Relaxed structures: PbTiO3

Superlattices of PbTiO3 and BaTiO3 were built with (001) interfaces. Each has n planes of Pb and then n of Ba, and n was varied. Each stands free: its atoms and lattice relaxed, so the two kinds of layer share one in-plane lattice. The two pure crystals are given unstrained, in the same structure.

PbTiO3 (P4mm), relaxed in HSE06 (VASP):
{"group": "P4mm", "cell": {"a": 3.81, "c": 4.647}, "sites": [["O", "1b", 0.5, 0.5, 0.8533], ["O", "2c", 0, 0.5, 0.3726], ["Pb", "1a", 0, 0, 0.0379], ["Ti", "1b", 0.5, 0.5, 0.4824]]}

PbTiO3 (P4mm), relaxed in BLYP (VASP):
{"group": "P4mm", "cell": {"a": 3.858, "c": 5.007}, "sites": [["O", "1b", 0.5, 0.5, 0.8359], ["O", "2c", 0, 0.5, 0.3703], ["Pb", "1a", 0, 0, 0.0562], ["Ti", "1b", 0.5, 0.5, 0.4861]]}

PbTiO3 (P4mm), relaxed in mBEEF (VASP):
{"group": "P4mm", "cell": {"a": 3.799, "c": 4.847}, "sites": [["O", "1b", 0.5, 0.5, 0.84], ["O", "2c", 0, 0.5, 0.3713], ["Pb", "1a", 0, 0, 0.0506], ["Ti", "1b", 0.5, 0.5, 0.4857]]}

BaPbTi2O6 (P4mm), 1 + 1 superlattice, relaxed in HSE06 (VASP):
{"group": "P4mm", "cell": {"a": 3.921, "c": 8.24}, "sites": [["Ba", "1a", 0, 0, 0.9758], ["O", "1b", 0.5, 0.5, 0.4534], ["O", "1b", 0.5, 0.5, 0.9398], ["O", "2c", 0, 0.5, 0.2067], ["O", "2c", 0, 0.5, 0.6972], ["Pb", "1a", 0, 0, 0.4842], ["Ti", "1b", 0.5, 0.5, 0.236], ["Ti", "1b", 0.5, 0.5, 0.7219]]}

BaPbTi2O6 (P4mm), 1 + 1 superlattice, relaxed in PBEsol (GPAW):
{"group": "P4mm", "cell": {"a": 3.942, "c": 8.025}, "sites": [["Ba", "1a", 0, 0, 0.9693], ["O", "1b", 0.5, 0.5, 0.4574], ["O", "1b", 0.5, 0.5, 0.9503], ["O", "2c", 0, 0.5, 0.209], ["O", "2c", 0, 0.5, 0.7011], ["Pb", "1a", 0, 0, 0.4748], ["Ti", "1b", 0.5, 0.5, 0.2283], ["Ti", "1b", 0.5, 0.5, 0.7186]]}

BaPbTi2O6 (P4mm), 1 + 1 superlattice, relaxed in r2SCAN (VASP):
{"group": "P4mm", "cell": {"a": 3.953, "c": 8.103}, "sites": [["Ba", "1a", 0, 0, 0.9704], ["O", "1b", 0.5, 0.5, 0.4562], ["O", "1b", 0.5, 0.5, 0.9477], ["O", "2c", 0, 0.5, 0.2086], ["O", "2c", 0, 0.5, 0.7004], ["Pb", "1a", 0, 0, 0.4768], ["Ti", "1b", 0.5, 0.5, 0.23], ["Ti", "1b", 0.5, 0.5, 0.7196]]}

BaPbTi2O6 (P4mm), 1 + 1 superlattice, relaxed in LDA (ABINIT):
{"group": "P4mm", "cell": {"a": 3.905, "c": 7.884}, "sites": [["Ba", "1a", 0, 0, 0.967], ["O", "1b", 0.5, 0.5, 0.4584], ["O", "1b", 0.5, 0.5, 0.9536], ["O", "2c", 0, 0.5, 0.2101], ["O", "2c", 0, 0.5, 0.7031], ["Pb", "1a", 0, 0, 0.4709], ["Ti", "1b", 0.5, 0.5, 0.2253], ["Ti", "1b", 0.5, 0.5, 0.7173]]}

BaPbTi2O6 (P4mm), 1 + 1 superlattice, relaxed in mBEEF (VASP) (doubtful: it relaxed to a cell whose proportions differ from the given one's by over 8%):
{"group": "P4mm", "cell": {"a": 3.88, "c": 8.931}, "sites": [["Ba", "1a", 0, 0, 0.9945], ["O", "1b", 0.5, 0.5, 0.448], ["O", "1b", 0.5, 0.5, 0.9192], ["O", "2c", 0, 0.5, 0.2042], ["O", "2c", 0, 0.5, 0.6868], ["Pb", "1a", 0, 0, 0.5022], ["Ti", "1b", 0.5, 0.5, 0.2506], ["Ti", "1b", 0.5, 0.5, 0.7224]]}

BaPbTi2O6 (P4mm), 2 + 2 superlattice, relaxed in HSE06 (VASP):
{"group": "P4mm", "cell": {"a": 3.918, "c": 16.592}, "sites": [["Ba", "1a", 0, 0, 0.2416], ["Ba", "1a", 0, 0, 0.9856], ["O", "1b", 0.5, 0.5, 0.223], ["O", "1b", 0.5, 0.5, 0.4801], ["O", "1b", 0.5, 0.5, 0.7226], ["O", "1b", 0.5, 0.5, 0.9649], ["O", "2c", 0, 0.5, 0.101], ["O", "2c", 0, 0.5, 0.3564], ["O", "2c", 0, 0.5, 0.6001], ["O", "2c", 0, 0.5, 0.8445], ["Pb", "1a", 0, 0, 0.4969], ["Pb", "1a", 0, 0, 0.7408], ["Ti", "1b", 0.5, 0.5, 0.1162], ["Ti", "1b", 0.5, 0.5, 0.3725], ["Ti", "1b", 0.5, 0.5, 0.6137], ["Ti", "1b", 0.5, 0.5, 0.857]]}

BaPbTi2O6 (P4mm), 2 + 2 superlattice, relaxed in PBEsol (GPAW):
{"group": "P4mm", "cell": {"a": 3.937, "c": 16.151}, "sites": [["Ba", "1a", 0, 0, 0.2377], ["Ba", "1a", 0, 0, 0.983], ["O", "1b", 0.5, 0.5, 0.2266], ["O", "1b", 0.5, 0.5, 0.481], ["O", "1b", 0.5, 0.5, 0.7259], ["O", "1b", 0.5, 0.5, 0.9712], ["O", "2c", 0, 0.5, 0.1024], ["O", "2c", 0, 0.5, 0.3564], ["O", "2c", 0, 0.5, 0.6011], ["O", "2c", 0, 0.5, 0.8473], ["Pb", "1a", 0, 0, 0.492], ["Pb", "1a", 0, 0, 0.7375], ["Ti", "1b", 0.5, 0.5, 0.1135], ["Ti", "1b", 0.5, 0.5, 0.3678], ["Ti", "1b", 0.5, 0.5, 0.6114], ["Ti", "1b", 0.5, 0.5, 0.857]]}

BaPbTi2O6 (P4mm), 2 + 2 superlattice, relaxed in r2SCAN (VASP):
{"group": "P4mm", "cell": {"a": 3.948, "c": 16.308}, "sites": [["Ba", "1a", 0, 0, 0.2383], ["Ba", "1a", 0, 0, 0.9834], ["O", "1b", 0.5, 0.5, 0.2257], ["O", "1b", 0.5, 0.5, 0.4806], ["O", "1b", 0.5, 0.5, 0.725], ["O", "1b", 0.5, 0.5, 0.9697], ["O", "2c", 0, 0.5, 0.1023], ["O", "2c", 0, 0.5, 0.3565], ["O", "2c", 0, 0.5, 0.601], ["O", "2c", 0, 0.5, 0.8468], ["Pb", "1a", 0, 0, 0.4928], ["Pb", "1a", 0, 0, 0.7381], ["Ti", "1b", 0.5, 0.5, 0.1142], ["Ti", "1b", 0.5, 0.5, 0.3688], ["Ti", "1b", 0.5, 0.5, 0.6119], ["Ti", "1b", 0.5, 0.5, 0.8571]]}

BaPbTi2O6 (P4mm), 2 + 2 superlattice, relaxed in LDA (SIESTA):
{"group": "P4mm", "cell": {"a": 3.915, "c": 15.804}, "sites": [["Ba", "1a", 0, 0, 0.2347], ["Ba", "1a", 0, 0, 0.9813], ["O", "1b", 0.5, 0.5, 0.2288], ["O", "1b", 0.5, 0.5, 0.4809], ["O", "1b", 0.5, 0.5, 0.7278], ["O", "1b", 0.5, 0.5, 0.9755], ["O", "2c", 0, 0.5, 0.1038], ["O", "2c", 0, 0.5, 0.3567], ["O", "2c", 0, 0.5, 0.6031], ["O", "2c", 0, 0.5, 0.8503], ["Pb", "1a", 0, 0, 0.4867], ["Pb", "1a", 0, 0, 0.7335], ["Ti", "1b", 0.5, 0.5, 0.111], ["Ti", "1b", 0.5, 0.5, 0.3639], ["Ti", "1b", 0.5, 0.5, 0.61], ["Ti", "1b", 0.5, 0.5, 0.857]]}

BaTiO3 (P4mm), relaxed in mBEEF (VASP):
{"group": "P4mm", "cell": {"a": 3.974, "c": 4.148}, "sites": [["Ba", "1a", 0, 0, 0.94], ["O", "1b", 0.5, 0.5, 0.8934], ["O", "2c", 0, 0.5, 0.4137], ["Ti", "1b", 0.5, 0.5, 0.4579]]}
